Relaxed structures: Ti2Pd3

Films of Ti2Pd3 with (001) faces were cut to different thicknesses. Each has the bulk's composition, and bare surfaces. The in-plane lattice was held at the bulk's, and all atoms relaxed.

The (001) surface of Ti2Pd3 (Cmcm), 4.6 Å film, relaxed in PBEsol (GPAW):
10
Lattice="7.4267 -0.0002 0 -1.4806 4.4499 0 0 0 15.2797" pbc="T T F"
Pd 4.455 0.247 6.519
Pd 2.232 1.978 6.519
Ti 4.824 2.841 6.549
Ti 0.381 3.834 6.549
Pd -0.37 1.112 6.706
Pd -1.11 3.337 8.574
Ti 5.565 0.616 8.731
Ti 1.122 1.609 8.731
Pd 3.714 2.471 8.761
Pd 1.491 4.203 8.761

The (001) surface of Ti2Pd3 (Cmcm), 6.8 Å film, relaxed in PBEsol (GPAW):
15
Lattice="7.4267 -0.0002 0 -1.4806 4.4499 0 0 0 17.5594" pbc="T T F"
Pd 4.415 0.294 6.529
Pd 2.236 2.04 6.529
Ti 4.834 2.904 6.515
Ti 0.336 3.879 6.515
Pd -0.388 1.167 6.706
Ti 5.548 0.671 8.78
Ti 1.102 1.663 8.78
Pd 3.714 2.532 8.78
Pd -1.129 3.392 8.78
Pd 1.455 4.252 8.78
Pd -0.388 1.167 10.853
Pd 4.415 0.294 11.031
Pd 2.236 2.04 11.031
Ti 4.834 2.904 11.045
Ti 0.336 3.879 11.045

The (001) surface of Ti2Pd3 (Cmcm), 9.1 Å film, relaxed in PBEsol (GPAW):
20
Lattice="7.4267 -0.0002 0 -1.4806 4.4499 0 0 0 19.839" pbc="T T F"
Pd 4.466 0.159 6.527
Pd 2.275 1.901 6.527
Ti 4.871 2.755 6.516
Ti 0.396 3.737 6.516
Pd -0.331 0.995 6.674
Pd -1.031 3.098 8.684
Ti 5.649 0.482 8.769
Ti 1.135 1.451 8.769
Pd 3.779 2.281 8.78
Pd 1.554 4.012 8.78
Pd 4.392 0.438 11.059
Pd 2.167 2.169 11.059
Ti 4.811 2.999 11.07
Ti 0.297 3.968 11.07
Pd -0.45 1.352 11.155
Pd -1.15 3.455 13.165
Ti 5.55 0.713 13.323
Ti 1.076 1.695 13.323
Pd 3.671 2.549 13.312
Pd 1.48 4.291 13.312
